Relaxed structures: La2BiO2

In La2BiO2, one Bi atom in 5 was replaced by Li, Nb or Ta. All runs used one cell of 25 atoms, in which the atoms and the lattice relaxed.

La2BiO2 (I4/mmm), relaxed in r2SCAN+SOC:
{"group": "I4/mmm", "cell": {"a": 4.092, "c": 14.072}, "sites": [["Bi", "2a", 0, 0, 0], ["La", "4e", 0, 0, 0.3358], ["O", "4d", 0, 0.5, 0.25]]}

Li substituting for Bi in La2BiO2 (I4/mmm), 1 in 5, relaxed in r2SCAN:
{"group": "I4/m", "cell": {"a": 9.205, "c": 13.972}, "sites": [["Bi", "8h", 0.1342, 0.3135, 0.5], ["La", "4e", 0, 0, 0.3369], ["La", "16i", 0.1046, 0.3059, 0.1647], ["Li", "2a", 0, 0, 0], ["O", "4d", 0, 0.5, 0.25], ["O", "16i", 0.0967, 0.8027, 0.247]]}

Li substituting for Bi in La2BiO2 (I4/mmm), 1 in 5, relaxed in PBEsol:
{"group": "I4/m", "cell": {"a": 9.104, "c": 13.735}, "sites": [["Bi", "8h", 0.1233, 0.3094, 0.5], ["La", "4e", 0, 0, 0.3369], ["La", "16i", 0.1051, 0.3062, 0.1635], ["Li", "2a", 0, 0, 0], ["O", "4d", 0, 0.5, 0.25], ["O", "16i", 0.097, 0.8021, 0.2457]]}

Li substituting for Bi in La2BiO2 (I4/mmm), 1 in 5, relaxed in r2SCAN+SOC:
{"group": "I4/m", "cell": {"a": 9.216, "c": 13.897}, "sites": [["Bi", "8h", 0.1336, 0.3121, 0.5], ["La", "4e", 0, 0, 0.337], ["La", "16i", 0.1044, 0.3057, 0.1644], ["Li", "2a", 0, 0, 0], ["O", "4d", 0, 0.5, 0.25], ["O", "16i", 0.0968, 0.8026, 0.247]]}

Li substituting for Bi in La2BiO2 (I4/mmm), 1 in 5, relaxed in HSE06:
{"group": "I4/m", "cell": {"a": 9.176, "c": 13.97}, "sites": [["Bi", "8h", 0.1329, 0.3133, 0.5], ["La", "4e", 0, 0, 0.3363], ["La", "16i", 0.1044, 0.3057, 0.1651], ["Li", "2a", 0, 0, 0], ["O", "4d", 0, 0.5, 0.25], ["O", "16i", 0.0968, 0.8026, 0.247]]}

Nb substituting for Bi in La2BiO2 (I4/mmm), 1 in 5, relaxed in r2SCAN:
{"group": "I4/m", "cell": {"a": 9.216, "c": 14.682}, "sites": [["Bi", "8h", 0.1603, 0.6999, 0], ["La", "4e", 0, 0, 0.3411], ["La", "16i", 0.0944, 0.2939, 0.1714], ["Nb", "2a", 0, 0, 0], ["O", "4d", 0, 0.5, 0.25], ["O", "16i", 0.0997, 0.8044, 0.2606]]}

Nb substituting for Bi in La2BiO2 (I4/mmm), 1 in 5, relaxed in PBEsol:
{"group": "I4/m", "cell": {"a": 9.094, "c": 14.515}, "sites": [["Bi", "8h", 0.1614, 0.6955, 0], ["La", "4e", 0, 0, 0.3425], ["La", "16i", 0.0942, 0.2935, 0.1708], ["Nb", "2a", 0, 0, 0], ["O", "4d", 0, 0.5, 0.25], ["O", "16i", 0.1, 0.8043, 0.2606]]}

Nb substituting for Bi in La2BiO2 (I4/mmm), 1 in 5, relaxed in r2SCAN+SOC:
{"group": "I4/m", "cell": {"a": 9.21, "c": 14.651}, "sites": [["Bi", "8h", 0.1612, 0.6979, 0], ["La", "4e", 0, 0, 0.3414], ["La", "16i", 0.0942, 0.2936, 0.1712], ["Nb", "2a", 0, 0, 0], ["O", "4d", 0, 0.5, 0.25], ["O", "16i", 0.0998, 0.8043, 0.2607]]}

Ta substituting for Bi in La2BiO2 (I4/mmm), 1 in 5, relaxed in r2SCAN:
{"group": "I4/m", "cell": {"a": 9.214, "c": 14.69}, "sites": [["Bi", "8h", 0.1595, 0.7015, 0], ["La", "4e", 0, 0, 0.3414], ["La", "16i", 0.0939, 0.2933, 0.1715], ["O", "4d", 0, 0.5, 0.25], ["O", "16i", 0.0999, 0.8045, 0.2611], ["Ta", "2a", 0, 0, 0]]}

Ta substituting for Bi in La2BiO2 (I4/mmm), 1 in 5, relaxed in PBEsol:
{"group": "I4/m", "cell": {"a": 9.094, "c": 14.516}, "sites": [["Bi", "8h", 0.1609, 0.6973, 0], ["La", "4e", 0, 0, 0.3427], ["La", "16i", 0.0938, 0.2931, 0.1708], ["O", "4d", 0, 0.5, 0.25], ["O", "16i", 0.1001, 0.8044, 0.2609], ["Ta", "2a", 0, 0, 0]]}

Ta substituting for Bi in La2BiO2 (I4/mmm), 1 in 5, relaxed in r2SCAN+SOC:
{"group": "I4/m", "cell": {"a": 9.214, "c": 14.645}, "sites": [["Bi", "8h", 0.1603, 0.7001, 0], ["La", "4e", 0, 0, 0.3415], ["La", "16i", 0.094, 0.2934, 0.1713], ["O", "4d", 0, 0.5, 0.25], ["O", "16i", 0.0999, 0.8044, 0.261], ["Ta", "2a", 0, 0, 0]]}

Ta substituting for Bi in La2BiO2 (I4/mmm), 1 in 5, relaxed in HSE06:
{"group": "I4/m", "cell": {"a": 9.204, "c": 14.695}, "sites": [["Bi", "8h", 0.1577, 0.705, 0], ["La", "4e", 0, 0, 0.3406], ["La", "16i", 0.0935, 0.2928, 0.1723], ["O", "4d", 0, 0.5, 0.25], ["O", "16i", 0.1, 0.8046, 0.2614], ["Ta", "2a", 0, 0, 0]]}

Ta substituting for Bi in La2BiO2 (I4/mmm), 1 in 5, relaxed in HSEsol:
{"group": "I4/m", "cell": {"a": 9.109, "c": 14.56}, "sites": [["Bi", "8h", 0.1588, 0.7026, 0], ["La", "4e", 0, 0, 0.3417], ["La", "16i", 0.0938, 0.2931, 0.1717], ["O", "4d", 0, 0.5, 0.25], ["O", "16i", 0.1, 0.8047, 0.2611], ["Ta", "2a", 0, 0, 0]]}
